Relaxed structures: K2MgH3F

Hydrostatic pressure was applied to K2MgH3F. The atoms and the lattice relaxed at each pressure.

K2MgH3F (Immm), at 1.5 GPa, relaxed in r2SCAN:
{"group": "Immm", "cell": {"a": 3.914, "b": 4.019, "c": 13.171}, "sites": [["F", "2d", 0, 0.5, 0], ["H", "2b", 0, 0.5, 0.5], ["H", "4i", 0, 0, 0.1504], ["K", "4i", 0, 0, 0.3554], ["Mg", "2a", 0, 0, 0]]}

K2MgH3F (Immm), at 1.5 GPa, relaxed in PBEsol:
{"group": "Immm", "cell": {"a": 3.905, "b": 4.014, "c": 13.075}, "sites": [["F", "2d", 0, 0.5, 0], ["H", "2b", 0, 0.5, 0.5], ["H", "4i", 0, 0, 0.1515], ["K", "4i", 0, 0, 0.3553], ["Mg", "2a", 0, 0, 0]]}

K2MgH3F (Immm), at 1.5 GPa, relaxed in r2SCAN+D4:
{"group": "Immm", "cell": {"a": 3.897, "b": 4.01, "c": 13.121}, "sites": [["F", "2d", 0, 0.5, 0], ["H", "2b", 0, 0.5, 0.5], ["H", "4i", 0, 0, 0.1507], ["K", "4i", 0, 0, 0.355], ["Mg", "2a", 0, 0, 0]]}

K2MgH3F (Immm), at 3 GPa, relaxed in r2SCAN:
{"group": "Immm", "cell": {"a": 3.856, "b": 3.985, "c": 12.971}, "sites": [["F", "2d", 0, 0.5, 0], ["H", "2b", 0, 0.5, 0.5], ["H", "4i", 0, 0, 0.1515], ["K", "4i", 0, 0, 0.3543], ["Mg", "2a", 0, 0, 0]]}

K2MgH3F (Immm), at 3 GPa, relaxed in PBEsol:
{"group": "Immm", "cell": {"a": 3.846, "b": 3.978, "c": 12.875}, "sites": [["F", "2d", 0, 0.5, 0], ["H", "2b", 0, 0.5, 0.5], ["H", "4i", 0, 0, 0.1527], ["K", "4i", 0, 0, 0.3542], ["Mg", "2a", 0, 0, 0]]}

K2MgH3F (Immm), at 3 GPa, relaxed in r2SCAN+D4:
{"group": "Immm", "cell": {"a": 3.84, "b": 3.976, "c": 12.927}, "sites": [["F", "2d", 0, 0.5, 0], ["H", "2b", 0, 0.5, 0.5], ["H", "4i", 0, 0, 0.1518], ["K", "4i", 0, 0, 0.3539], ["Mg", "2a", 0, 0, 0]]}

K2MgH3F (Immm), at 4.5 GPa, relaxed in r2SCAN:
{"group": "Immm", "cell": {"a": 3.805, "b": 3.954, "c": 12.809}, "sites": [["F", "2d", 0, 0.5, 0], ["H", "2b", 0, 0.5, 0.5], ["H", "4i", 0, 0, 0.1524], ["K", "4i", 0, 0, 0.3534], ["Mg", "2a", 0, 0, 0]]}

K2MgH3F (Immm), at 4.5 GPa, relaxed in PBEsol:
{"group": "Immm", "cell": {"a": 3.795, "b": 3.947, "c": 12.713}, "sites": [["F", "2d", 0, 0.5, 0], ["H", "2b", 0, 0.5, 0.5], ["H", "4i", 0, 0, 0.1535], ["K", "4i", 0, 0, 0.3534], ["Mg", "2a", 0, 0, 0]]}

K2MgH3F (Immm), at 4.5 GPa, relaxed in r2SCAN+D4:
{"group": "Immm", "cell": {"a": 3.79, "b": 3.946, "c": 12.769}, "sites": [["F", "2d", 0, 0.5, 0], ["H", "2b", 0, 0.5, 0.5], ["H", "4i", 0, 0, 0.1526], ["K", "4i", 0, 0, 0.3531], ["Mg", "2a", 0, 0, 0]]}

K2MgH3F (Immm), at 6 GPa, relaxed in r2SCAN:
{"group": "Immm", "cell": {"a": 3.761, "b": 3.926, "c": 12.672}, "sites": [["F", "2d", 0, 0.5, 0], ["H", "2b", 0, 0.5, 0.5], ["H", "4i", 0, 0, 0.153], ["K", "4i", 0, 0, 0.3527], ["Mg", "2a", 0, 0, 0]]}

K2MgH3F (Immm), at 6 GPa, relaxed in PBEsol:
{"group": "Immm", "cell": {"a": 3.75, "b": 3.919, "c": 12.575}, "sites": [["F", "2d", 0, 0.5, 0], ["H", "2b", 0, 0.5, 0.5], ["H", "4i", 0, 0, 0.1541], ["K", "4i", 0, 0, 0.3527], ["Mg", "2a", 0, 0, 0]]}

K2MgH3F (Immm), at 6 GPa, relaxed in r2SCAN+D4:
{"group": "Immm", "cell": {"a": 3.746, "b": 3.918, "c": 12.634}, "sites": [["F", "2d", 0, 0.5, 0], ["H", "2b", 0, 0.5, 0.5], ["H", "4i", 0, 0, 0.1532], ["K", "4i", 0, 0, 0.3524], ["Mg", "2a", 0, 0, 0]]}
